Relaxed structures: Ti4MoC5

A uniaxial stress strained Ti4MoC5 along [0001]. Positive strain is tensile. Indices refer to the conventional cell of the ordered crystal (R-3m). On the cubic axes of the simpler crystal in which Ti and Mo aren't told apart, [0001] is of the type <111>. The atoms and the rest of the lattice relaxed, so that the only stress is the imposed one.

Ti4MoC5 (R-3m), +0.5% uniaxial strain along [0001], relaxed in PBE (VASP):
{"group": "R-3m", "cell": {"a": 3.057, "c": 37.931}, "sites": [["C", "3a", 0, 0, 0], ["C", "6c", 0, 0, 0.2003], ["C", "6c", 0, 0, 0.4], ["Mo", "3b", 0, 0, 0.5], ["Ti", "6c", 0, 0, 0.0995], ["Ti", "6c", 0, 0, 0.3003]]}

Ti4MoC5 (R-3m), +1% uniaxial strain along [0001], relaxed in PBE (VASP):
{"group": "R-3m", "cell": {"a": 3.054, "c": 38.12}, "sites": [["C", "3a", 0, 0, 0], ["C", "6c", 0, 0, 0.2003], ["C", "6c", 0, 0, 0.4001], ["Mo", "3b", 0, 0, 0.5], ["Ti", "6c", 0, 0, 0.0995], ["Ti", "6c", 0, 0, 0.3003]]}

Ti4MoC5 (R-3m), +1.5% uniaxial strain along [0001], relaxed in PBE (VASP):
{"group": "R-3m", "cell": {"a": 3.05, "c": 38.309}, "sites": [["C", "3a", 0, 0, 0], ["C", "6c", 0, 0, 0.2002], ["C", "6c", 0, 0, 0.4001], ["Mo", "3b", 0, 0, 0.5], ["Ti", "6c", 0, 0, 0.0995], ["Ti", "6c", 0, 0, 0.3003]]}

Ti4MoC5 (R-3m), +1.5% uniaxial strain along [0001], other dimensions held, relaxed in PBE (VASP):
{"group": "R-3m", "cell": {"a": 3.06, "c": 38.309}, "sites": [["C", "3a", 0, 0, 0], ["C", "6c", 0, 0, 0.2002], ["C", "6c", 0, 0, 0.4001], ["Mo", "3b", 0, 0, 0.5], ["Ti", "6c", 0, 0, 0.0995], ["Ti", "6c", 0, 0, 0.3003]]}
